Relaxed structures: W2SSe3

Biaxial strain was applied to a sheet of W2SSe3 in its plane. Positive strain is tensile. Only the atoms relaxed in the strained cells.

A sheet of W2SSe3, relaxed in PBEsol (VASP):
12
Lattice="3.2325 0 0 0 11.5697 0 0 0 16.3335" pbc="T T F"
Se 1.616 3.946 6.258
Se 1.616 9.553 6.308
Se 0 1.007 6.639
S 0 6.792 7.006
W 0 3.226 8.046
W 0 9.012 8.144
W 1.616 11.264 8.19
W 1.616 5.481 8.288
S 1.616 1.914 9.328
Se 1.616 7.699 9.694
Se 0 10.723 10.025
Se 0 4.76 10.076

A sheet of W2SSe3, relaxed in SCAN (VASP):
12
Lattice="3.2493 0 0 0 11.587 0 0 0 16.3335" pbc="T T F"
Se 1.625 3.949 6.265
Se 1.625 9.553 6.318
Se 0 1.004 6.654
S 0 6.796 7.026
W 0 3.249 8.043
W 0 9.045 8.143
W 1.625 11.261 8.19
W 1.625 5.47 8.291
S 1.625 1.923 9.308
Se 1.625 7.715 9.68
Se 0 10.753 10.015
Se 0 4.77 10.068

A sheet of W2SSe3, -0.5% biaxial strain in its plane, relaxed in PBE (GPAW):
12
Lattice="3.2613 0 0 0 11.6424 0 0 0 16.3335" pbc="T T F"
Se 1.631 3.972 6.242
Se 1.631 9.609 6.295
Se 0 1.009 6.621
S 0 6.832 6.998
W 0 3.247 8.043
W 0 9.07 8.145
W 1.631 11.334 8.188
W 1.631 5.514 8.29
S 1.631 1.929 9.335
Se 1.631 7.752 9.712
Se 0 10.794 10.039
Se 0 4.789 10.091

A sheet of W2SSe3, -0.5% biaxial strain in its plane, relaxed in PBEsol (VASP):
12
Lattice="3.2167 0 0 0 11.512 0 0 0 16.3335" pbc="T T F"
Se 1.608 3.929 6.253
Se 1.608 9.505 6.304
Se 0 1.002 6.628
S 0 6.759 6.997
W 0 3.208 8.046
W 0 8.964 8.145
W 1.608 11.21 8.188
W 1.608 5.455 8.288
S 1.608 1.903 9.337
Se 1.608 7.661 9.705
Se 0 10.67 10.03
Se 0 4.734 10.08

A sheet of W2SSe3, -0.5% biaxial strain in its plane, relaxed in SCAN (VASP):
12
Lattice="3.2336 0 0 0 11.5286 0 0 0 16.3335" pbc="T T F"
Se 1.617 3.932 6.26
Se 1.617 9.504 6.314
Se 0 1 6.643
S 0 6.764 7.019
W 0 3.231 8.042
W 0 8.997 8.145
W 1.617 11.207 8.189
W 1.617 5.444 8.292
S 1.617 1.911 9.314
Se 1.617 7.676 9.69
Se 0 10.7 10.019
Se 0 4.743 10.073

A sheet of W2SSe3, +0.5% biaxial strain in its plane, relaxed in PBE (GPAW):
12
Lattice="3.294 0 0 0 11.7594 0 0 0 16.3335" pbc="T T F"
Se 1.647 4.007 6.253
Se 1.647 9.707 6.304
Se 0 1.017 6.642
S 0 6.897 7.014
W 0 3.283 8.045
W 0 9.166 8.142
W 1.647 11.443 8.191
W 1.647 5.566 8.289
S 1.647 1.952 9.319
Se 1.647 7.832 9.692
Se 0 10.901 10.029
Se 0 4.841 10.08

A sheet of W2SSe3, +0.5% biaxial strain in its plane, relaxed in PBEsol (VASP):
12
Lattice="3.2491 0 0 0 11.6277 0 0 0 16.3335" pbc="T T F"
Se 1.625 3.964 6.263
Se 1.625 9.602 6.313
Se 0 1.011 6.65
S 0 6.825 7.015
W 0 3.244 8.046
W 0 9.06 8.142
W 1.625 11.318 8.191
W 1.625 5.506 8.287
S 1.625 1.925 9.319
Se 1.625 7.739 9.683
Se 0 10.776 10.021
Se 0 4.786 10.07

A sheet of W2SSe3, +0.5% biaxial strain in its plane, relaxed in SCAN (VASP):
12
Lattice="3.2661 0 0 0 11.6445 0 0 0 16.3335" pbc="T T F"
Se 1.633 3.965 6.271
Se 1.633 9.602 6.323
Se 0 1.008 6.665
S 0 6.827 7.031
W 0 3.267 8.045
W 0 9.092 8.142
W 1.633 11.315 8.192
W 1.633 5.496 8.289
S 1.633 1.935 9.303
Se 1.633 7.754 9.669
Se 0 10.805 10.01
Se 0 4.798 10.062

A sheet of W2SSe3, +1% biaxial strain in its plane, relaxed in PBE (GPAW):
12
Lattice="3.3104 0 0 0 11.818 0 0 0 16.3335" pbc="T T F"
Se 1.655 4.025 6.259
Se 1.655 9.757 6.309
Se 0 1.022 6.652
S 0 6.93 7.022
W 0 3.3 8.046
W 0 9.213 8.141
W 1.655 11.498 8.192
W 1.655 5.593 8.288
S 1.655 1.963 9.312
Se 1.655 7.871 9.682
Se 0 10.954 10.024
Se 0 4.868 10.075

A sheet of W2SSe3, +1% biaxial strain in its plane, relaxed in PBEsol (VASP):
12
Lattice="3.2652 0 0 0 11.6856 0 0 0 16.3335" pbc="T T F"
Se 1.633 3.981 6.268
Se 1.633 9.65 6.318
Se 0 1.015 6.66
S 0 6.858 7.023
W 0 3.261 8.047
W 0 9.107 8.141
W 1.633 11.372 8.192
W 1.633 5.532 8.287
S 1.633 1.936 9.31
Se 1.633 7.778 9.673
Se 0 10.829 10.016
Se 0 4.812 10.065

A sheet of W2SSe3, +1% biaxial strain in its plane, relaxed in SCAN (VASP):
12
Lattice="3.2823 0 0 0 11.7024 0 0 0 16.3335" pbc="T T F"
Se 1.641 3.981 6.278
Se 1.641 9.653 6.328
Se 0 1.012 6.674
S 0 6.861 7.035
W 0 3.283 8.047
W 0 9.139 8.14
W 1.641 11.369 8.193
W 1.641 5.523 8.287
S 1.641 1.945 9.298
Se 1.641 7.794 9.659
Se 0 10.856 10.006
Se 0 4.825 10.056
